Crystal record: HfTiS4 (P-4m2)

The starting structure is that of HfO2 (P4_2/nmc), with O replaced by S and half of the Hf replaced by Ti in one ordered arrangement.

PBE: plane-wave DFT (VASP), gave the structure
MACE-MPA-0: machine-learned potential, relaxed for itself
r2SCAN+rVV10: meta-GGA DFT (VASP), at the PBE geometry
revPBE: plane-wave DFT (GPAW), at the PBE geometry

Computing times, on virtual CPUs of a shared server
Method | k-points | One run
PBE (VASP) | 10×10×7 | not given
revPBE (GPAW) | 10×10×7 | 3.4 min on 2 CPUs
r2SCAN+rVV10 (VASP) | 10×10×7 | not given
MACE-MPA-0 | n/a | under 1 s on 1 CPU
One run is the wall time to compute the 6-atom cell from scratch, at fixed geometry with those k-points, plus any analysis of its bands, orbitals and charges, which differs between methods.

A machine-learned potential finds that this structure, once disturbed, distorts and gains at least 212 meV per atom. The formation energy's elemental references include the S8 molecule.

Property | Method and value
Band gap (eV) | PBE gives 0.28, r2SCAN+rVV10 gives 0.52, revPBE gives 0.31
Formation energy (eV/atom) | PBE gives −1.106, MACE-MPA-0 gives −1.117
Volume per atom (Å³) | PBE gives 19.41, MACE-MPA-0 gives 19.21
Harmonic-mean electron mass (m_e) | revPBE gives 0.153
Harmonic-mean hole mass (m_e) | revPBE gives 0.30

At 0 K, MACE-MPA-0 finds it unstable against strain.

The crystal is tetragonal (P-4m2). Its primitive cell in POSCAR format:
HfTiS4
1.0
4.302 0 0
0 4.302 0
0 0 6.2938
S Ti Hf
4 1 1
Direct
0 0.5 0.7033
0.5 0 0.8132
0.5 0 0.2967
0 0.5 0.1868
0 0 0
0.5 0.5 0.5

Hf has 8 S at 2.50 to 2.92 Å; Ti has 8 S at 2.45 to 2.85 Å.